Crystal record: DyMnC4 (Pbam)

The starting structure is that of DyVB4 (Pbam), with V replaced by Mn, and B replaced by C.

VASP relaxed the atoms and the lattice in PBE, with PBE PAW potentials (C, Mn_pv, Dy_3), a 520 eV cutoff, Gaussian smearing of 0.1 eV and 4×3×8 k-points along the computed cell's own vectors. The spins are collinear and spin–orbit coupling is left out, so no moment has an orbital part. An atom's moment is the part within a sphere round it, so the atoms' moments needn't add up to the cell's.

Computing times, on virtual CPUs of a shared server
Method | k-points | Work | Runs | Total CPU time
PBE (VASP) | 4×3×8 | 1 cell of 24 atoms, relaxed | 6 | 2.6 h
A total includes any relaxation, mostly from another method's geometry, and further runs for band edges, spin states, other properties or references, whose cells and meshes can differ.

A machine-learned potential finds that the relaxed structure, once disturbed, distorts and gains about 187 meV per atom or more. The atoms moved far, or the cell changed much in shape, as it relaxed. So its bonds may not be those of the starting structure. The 4f electrons of Dy are frozen in the core, as in Dy³⁺, so no computed moment includes theirs. By Hund's rules the free ion has 10 μB, from spin and orbit together, and a crystal's field can lower that. The PBE formation energy is against the pure elements, each relaxed by the same method, and has no fitted corrections. In a test on known compounds, such values lay typically 0.05 eV per atom from measured enthalpies, and over 0.18 in one case of ten.

The crystal is orthorhombic (Pbam). Its 24-atom cell in fractional coordinates:
a, b, c = 6.845, 9.813, 3.296 Å; α, β, γ = 90°, 90°, 90°
C 0.7596 0.2067 0.5
C 0.2404 0.7933 0.5
C 0.2596 0.2933 0.5
C 0.7404 0.7067 0.5
C 0.7889 0.053 0.5
C 0.2111 0.947 0.5
C 0.2889 0.447 0.5
C 0.7111 0.553 0.5
C 0.8972 0.4671 0.5
C 0.1028 0.5329 0.5
C 0.3972 0.0329 0.5
C 0.6028 0.9671 0.5
C 0.9088 0.3166 0.5
C 0.0912 0.6834 0.5
C 0.4088 0.1834 0.5
C 0.5912 0.8166 0.5
Mn 0.6125 0.1126 0
Mn 0.3875 0.8874 0
Mn 0.1125 0.3874 0
Mn 0.8875 0.6126 0
Dy 0.5569 0.3624 0
Dy 0.4431 0.6376 0
Dy 0.0569 0.1376 0
Dy 0.9431 0.8624 0

Spin moments in μB, without the 4f electrons of Dy, in the same order of atoms:
PBE: 0.00 0.00 0.00 0.00 0.00 0.00 0.00 0.00 0.00 0.00 0.00 0.00 0.00 0.00 0.00 0.00 0.00 0.00 0.00 0.00 0.00 0.00 0.00 0.00

Property | Method and value
Net spin moment of the 24-atom cell, without the 4f electrons of Dy | PBE gives 0.00 μB
Formation energy | PBE gives 0.479 eV/atom
Volume | PBE gives 9.22 Å³ per atom

In PBE the state given has no atom with a moment of 0.1 μB or more, and no gap or one of under 0.1 eV. Its spins started with sizes of 4 μB on Mn. The crystal was first relaxed from a start with parallel spins, and two other patterns of signs were then tried at that geometry. Both ended with much the same moments as the first. An order that wasn't tried may lie lower. The relaxation kept the symmetry of the atoms and their starting spins. Any distortions of under 0.02 Å were then averaged out.

As the formation energy is positive, the crystal is unstable against its elements in this method.